Crystal record: YScTaNbO8 (P2)

YScTaNbO8 was built from YScTa2O8 (P2; itself made from ScTaO4 by substitution) by replacing 50% of the Ta by Nb in an ordered pattern.

Method
Structure relaxed by PBEsol in the program VASP. Also run on that structure: the hybrid B3LYP (VASP). Relaxed separately: the machine-learned potential MACE-MPA-0+D3(BJ).

Computing times, on virtual CPUs of a shared server
Method | k-points | One run
PBEsol (VASP) | 6×5×5 | not given
r2SCAN (GPAW) | 6×5×5 | 11 min on 8 CPUs
B3LYP (VASP) | 3×3×3 | not given
MACE-MPA-0+D3(BJ) | n/a | under 1 s on 1 CPU
One run is the wall time to compute the 12-atom cell from scratch, at fixed geometry with those k-points, plus any analysis of its bands, orbitals and charges, which differs between methods.

The B3LYP k-mesh misses a band edge, which was reached by a step of 0.10 eV along the PBEsol bands. In PBEsol, the valence edge lies off the points of symmetry and was only roughly located, which at times puts the hole mass 10% or more off.

Structure
data_YScTaNbO8
_symmetry_space_group_name_H-M 'P2'
_symmetry_Int_Tables_number 3
_cell_length_a 4.975
_cell_length_b 5.604
_cell_length_c 5.166
_cell_angle_alpha 90
_cell_angle_beta 93.75
_cell_angle_gamma 90
loop_
_atom_site_label
_atom_site_fract_x
_atom_site_fract_y
_atom_site_fract_z
O1 0.2056 0.91 0.2082
O2 0.261 0.3889 0.1609
O3 0.259 0.5972 0.6422
O4 0.2327 0.0928 0.7108
Sc1 0.5 0.3045 0.5
Y1 0.5 0.7125 0
Nb1 0 0.1889 0
Ta1 0 0.8165 0.5

Y has 6 O at 2.18 to 2.35 Å; Sc has 6 O at 2.11 to 2.19 Å; Ta has 6 O at 1.89 to 2.18 Å.

Properties
Property | PBEsol | B3LYP | MACE-MPA-0+D3(BJ)
Band gap (eV) | 3.71 | 5.55 | n/a
Formation energy (eV/atom) | −3.265 | n/a | −3.337
Volume per atom (Å³) | 11.98 | n/a | 12.32
Harmonic-mean hole mass (m_e) | 2.00 | n/a | n/a

In PBEsol the gap is indirect; the valence edge is mainly O p; the conduction edge is mainly Nb d.

Stability
At 0 K, MACE-MPA-0+D3(BJ) finds it unstable against strain.